Relaxed structures: Pt4In

Films of Pt4In with (100) faces were cut to different thicknesses. Each has the bulk's composition, and bare surfaces. Indices refer to the conventional cell of the ordered crystal (I4/m). On the cubic axes of the simpler crystal in which In and Pt aren't told apart, (100) is of the type {310}. The in-plane lattice was held at the bulk's, and all atoms relaxed.

Pt4In (I4/m), relaxed in PBEsol:
{"group": "I4/m", "cell": {"a": 6.267, "c": 4.033}, "sites": [["In", "2a", 0, 0, 0], ["Pt", "8h", 0.0979, 0.6965, 0.5]]}

The (100) surface of Pt4In (I4/m), 6.3 Å film, relaxed in r2SCAN:
10
Lattice="6.3018 0 0 0 4.055 0 0 0 18.597" pbc="T T F"
Pt 0.637 2.027 6.775
Pt 5.148 0 7.209
In 3.269 2.027 7.357
Pt 1.271 0 8.42
Pt 5.712 2.027 9.14
Pt 3.741 0 9.457
Pt 1.88 2.027 10.177
In 6.183 0 11.24
Pt 4.304 2.027 11.388
Pt 2.514 0 11.822

The (100) surface of Pt4In (I4/m), 6.3 Å film, relaxed in PBEsol:
10
Lattice="6.2673 0 0 0 4.0326 0 0 0 18.597" pbc="T T F"
Pt 0.622 2.016 6.778
Pt 5.133 0 7.224
In 3.242 2.016 7.375
Pt 1.261 0 8.424
Pt 5.677 2.016 9.13
Pt 3.724 0 9.467
Pt 1.873 2.016 10.173
In 6.158 0 11.222
Pt 4.268 2.016 11.373
Pt 2.512 0 11.819

The (100) surface of Pt4In (I4/m), 9.4 Å film, relaxed in r2SCAN:
15
Lattice="6.3018 0 0 0 4.055 0 0 0 21.7305" pbc="T T F"
Pt 0.527 2.027 6.765
Pt 5.06 0 7.276
In 3.197 2.027 7.32
Pt 1.361 0 8.334
Pt 5.633 2.027 9.115
Pt 3.757 0 9.649
Pt 1.967 2.027 10.163
In 0 0 10.865
Pt 4.335 2.027 11.567
Pt 2.545 0 12.081
Pt 0.669 2.027 12.616
Pt 4.941 0 13.397
In 3.105 2.027 14.411
Pt 1.241 0 14.455
Pt 5.775 2.027 14.965

The (100) surface of Pt4In (I4/m), 9.4 Å film, relaxed in PBEsol:
15
Lattice="6.2673 0 0 0 4.0326 0 0 0 21.7305" pbc="T T F"
Pt 0.526 2.016 6.78
Pt 5.058 0 7.296
In 3.185 2.016 7.345
Pt 1.353 0 8.348
Pt 5.603 2.016 9.119
Pt 3.736 0 9.651
Pt 1.958 2.016 10.17
In 0 0 10.865
Pt 4.309 2.016 11.56
Pt 2.531 0 12.08
Pt 0.664 2.016 12.612
Pt 4.915 0 13.382
Pt 1.21 0 14.434
In 3.083 2.016 14.385
Pt 5.741 2.016 14.951

The (100) surface of Pt4In (I4/m), 12.5 Å film, relaxed in r2SCAN:
20
Lattice="6.3018 0 0 0 4.055 0 0 0 24.8639" pbc="T T F"
Pt 0.512 2.027 6.748
Pt 5.051 0 7.279
In 3.181 2.027 7.329
Pt 1.359 0 8.299
Pt 5.625 2.027 9.106
Pt 3.735 0 9.652
Pt 1.935 2.027 10.161
In 0.03 0 10.835
Pt 4.345 2.027 11.522
Pt 2.502 0 12.105
Pt 0.649 2.027 12.759
Pt 5.108 0 13.342
In 3.121 2.027 14.029
Pt 1.216 0 14.703
Pt 5.718 2.027 15.212
Pt 3.828 0 15.758
Pt 1.792 2.027 16.565
In 6.271 0 17.535
Pt 4.402 2.027 17.585
Pt 2.639 0 18.116

The (100) surface of Pt4In (I4/m), 12.5 Å film, relaxed in PBEsol:
20
Lattice="6.2673 0 0 0 4.0326 0 0 0 24.8639" pbc="T T F"
Pt 0.51 2.016 6.773
Pt 5.046 0 7.309
In 3.17 2.016 7.363
Pt 1.352 0 8.325
Pt 5.597 2.016 9.118
Pt 3.717 0 9.665
Pt 1.929 2.016 10.179
In 0.032 0 10.845
Pt 4.324 2.016 11.524
Pt 2.493 0 12.11
Pt 0.64 2.016 12.754
Pt 5.077 0 13.34
In 3.102 2.016 14.019
Pt 1.205 0 14.684
Pt 5.684 2.016 15.199
Pt 3.803 0 15.746
Pt 1.781 2.016 16.539
In 6.231 0 17.501
Pt 4.355 2.016 17.555
Pt 2.624 0 18.091
